Relaxed structures: SrVO3

In SrVO3, every V atom was replaced by Ta or Pb. Each began in the structure of SrVO3, and the atoms and the lattice relaxed within its symmetry.

SrVO3 (Pm-3m), unstable to distortion according to a learned potential, relaxed in r2SCAN (our DFT code):
{"group": "Pm-3m", "cell": {"a": 3.829}, "sites": [["O", "3c", 0, 0.5, 0.5], ["Sr", "1a", 0, 0, 0], ["V", "1b", 0.5, 0.5, 0.5]]}

SrVO3 (Pm-3m), unstable to distortion according to a learned potential, relaxed in rMS-RPBEl (VASP):
{"group": "Pm-3m", "cell": {"a": 3.872}, "sites": [["O", "3c", 0, 0.5, 0.5], ["Sr", "1a", 0, 0, 0], ["V", "1b", 0.5, 0.5, 0.5]]}

SrVO3 (Pm-3m), unstable to distortion according to a learned potential, relaxed in r2SCAN+rVV10 (our DFT code):
{"group": "Pm-3m", "cell": {"a": 3.818}, "sites": [["O", "3c", 0, 0.5, 0.5], ["Sr", "1a", 0, 0, 0], ["V", "1b", 0.5, 0.5, 0.5]]}

SrVO3 (Pm-3m), unstable to distortion according to a learned potential, relaxed in HSE06 (our DFT code):
{"group": "Pm-3m", "cell": {"a": 3.809}, "sites": [["O", "3c", 0, 0.5, 0.5], ["Sr", "1a", 0, 0, 0], ["V", "1b", 0.5, 0.5, 0.5]]}

SrTaO3 (Pm-3m), relaxed in r2SCAN (our DFT code):
{"group": "Pm-3m", "cell": {"a": 4.032}, "sites": [["O", "3c", 0, 0.5, 0.5], ["Sr", "1a", 0, 0, 0], ["Ta", "1b", 0.5, 0.5, 0.5]]}

SrTaO3 (Pm-3m), relaxed in rMS-RPBEl (VASP):
{"group": "Pm-3m", "cell": {"a": 4.063}, "sites": [["O", "3c", 0, 0.5, 0.5], ["Sr", "1a", 0, 0, 0], ["Ta", "1b", 0.5, 0.5, 0.5]]}

SrTaO3 (Pm-3m), relaxed in r2SCAN+rVV10 (our DFT code):
{"group": "Pm-3m", "cell": {"a": 4.021}, "sites": [["O", "3c", 0, 0.5, 0.5], ["Sr", "1a", 0, 0, 0], ["Ta", "1b", 0.5, 0.5, 0.5]]}

SrTaO3 (Pm-3m), relaxed in HSE06 (our DFT code):
{"group": "Pm-3m", "cell": {"a": 4.024}, "sites": [["O", "3c", 0, 0.5, 0.5], ["Sr", "1a", 0, 0, 0], ["Ta", "1b", 0.5, 0.5, 0.5]]}

SrPbO3 (Pm-3m), unstable to distortion according to a learned potential, relaxed in r2SCAN (our DFT code):
{"group": "Pm-3m", "cell": {"a": 4.231}, "sites": [["O", "3c", 0, 0.5, 0.5], ["Pb", "1b", 0.5, 0.5, 0.5], ["Sr", "1a", 0, 0, 0]]}

SrPbO3 (Pm-3m), unstable to distortion according to a learned potential, relaxed in PBEsol (VASP):
{"group": "Pm-3m", "cell": {"a": 4.232}, "sites": [["O", "3c", 0, 0.5, 0.5], ["Pb", "1b", 0.5, 0.5, 0.5], ["Sr", "1a", 0, 0, 0]]}

SrPbO3 (Pm-3m), unstable to distortion according to a learned potential, relaxed in rMS-RPBEl (VASP):
{"group": "Pm-3m", "cell": {"a": 4.299}, "sites": [["O", "3c", 0, 0.5, 0.5], ["Pb", "1b", 0.5, 0.5, 0.5], ["Sr", "1a", 0, 0, 0]]}

SrPbO3 (Pm-3m), unstable to distortion according to a learned potential, relaxed in r2SCAN+rVV10 (our DFT code):
{"group": "Pm-3m", "cell": {"a": 4.216}, "sites": [["O", "3c", 0, 0.5, 0.5], ["Pb", "1b", 0.5, 0.5, 0.5], ["Sr", "1a", 0, 0, 0]]}

SrPbO3 (Pm-3m), unstable to distortion according to a learned potential, relaxed in HSE06 (our DFT code):
{"group": "Pm-3m", "cell": {"a": 4.213}, "sites": [["O", "3c", 0, 0.5, 0.5], ["Pb", "1b", 0.5, 0.5, 0.5], ["Sr", "1a", 0, 0, 0]]}

SrTaO3 (Pm-3m), held on the lattice of SrVO3, relaxed in r2SCAN (our DFT code):
{"group": "Pm-3m", "cell": {"a": 3.829}, "sites": [["O", "3c", 0, 0.5, 0.5], ["Sr", "1a", 0, 0, 0], ["Ta", "1b", 0.5, 0.5, 0.5]]}

SrTaO3 (Pm-3m), held on the lattice of SrVO3, relaxed in PBEsol (VASP):
{"group": "Pm-3m", "cell": {"a": 3.816}, "sites": [["O", "3c", 0, 0.5, 0.5], ["Sr", "1a", 0, 0, 0], ["Ta", "1b", 0.5, 0.5, 0.5]]}

SrTaO3 (Pm-3m), held on the lattice of SrVO3, relaxed in rMS-RPBEl (VASP):
{"group": "Pm-3m", "cell": {"a": 3.872}, "sites": [["O", "3c", 0, 0.5, 0.5], ["Sr", "1a", 0, 0, 0], ["Ta", "1b", 0.5, 0.5, 0.5]]}

SrTaO3 (Pm-3m), held on the lattice of SrVO3, relaxed in r2SCAN+rVV10 (our DFT code):
{"group": "Pm-3m", "cell": {"a": 3.818}, "sites": [["O", "3c", 0, 0.5, 0.5], ["Sr", "1a", 0, 0, 0], ["Ta", "1b", 0.5, 0.5, 0.5]]}

SrTaO3 (Pm-3m), held on the lattice of SrVO3, relaxed in HSE06 (our DFT code):
{"group": "Pm-3m", "cell": {"a": 3.809}, "sites": [["O", "3c", 0, 0.5, 0.5], ["Sr", "1a", 0, 0, 0], ["Ta", "1b", 0.5, 0.5, 0.5]]}
